Cs2Y2S3Te (P3m1)

The starting structure is a calculated one from the Open Quantum Materials Database.

r2SCAN: meta-GGA DFT (our DFT code), gave the structure
HSE06: hybrid DFT (VASP), at the r2SCAN geometry
PBEsol: plane-wave DFT (our DFT code), relaxed for itself

Computing times, on virtual CPUs of a shared AMD EPYC server
Method | k-points | One run
r2SCAN (our DFT code) | 7×7×2 | 44 s on 1 CPU
PBEsol (our DFT code) | 7×7×2 | 20 s on 1 CPU
TASK (GPAW) | 7×7×2 | not given
SCAN (GPAW) | 7×7×2 | not given
HSE06 (VASP) | 4×4×1 | not given
DD-RSH-CAM (VASP) | 4×4×1 | not given
One run is the wall time to compute the 8-atom cell from scratch, at fixed geometry with those k-points, plus any analysis of its bands, orbitals and charges, which differs between methods. One run of DD-RSH-CAM (VASP) leaves out the run for its permittivity.

Spin-orbit coupling is left out of the properties listed below, though the crystal holds Te. The formation energy's elemental references include the S8 molecule.

Property | Method and value
Band gap (eV) | r2SCAN gives 1.30, HSE06 gives 1.70, PBEsol gives 0.77
Formation energy (eV/atom) | r2SCAN gives −2.024, PBEsol gives −1.770
Volume per atom (Å³) | r2SCAN gives 31.44, PBEsol gives 30.04
Mean static permittivity | r2SCAN gives 11.9, PBEsol gives 13.2
Bulk modulus (GPa) | PBEsol gives 41
Harmonic-mean electron mass (m_e) | r2SCAN gives 0.513, PBEsol gives 0.477

In r2SCAN the gap is indirect; the valence edge is mainly Te p; the conduction edge is mainly Y d. The hybrid DD-RSH-CAM in the program VASP disagrees on the band gap, giving 2.21 eV. TASK in the program GPAW disagrees on the band gap, giving 2.16 eV. mBJ in the program VASP has no result, as it failed a test of convergence.

At 0 K, r2SCAN finds no imaginary vibration at the zone centre.

Trigonal, P3m1 (No. 156), with a = 4.185 Å, c = 16.586 Å
S 1a (0, 0, 0.3247), 1b (1/3, 2/3, 0.1525), 1b (1/3, 2/3, 0.8456)
Y 1c (2/3, 1/3, 0.2388), 1c (2/3, 1/3, 0.7613)
Te 1a (0, 0, 0.6490)
Cs 1a (0, 0, 0.9997), 1b (1/3, 2/3, 0.4783)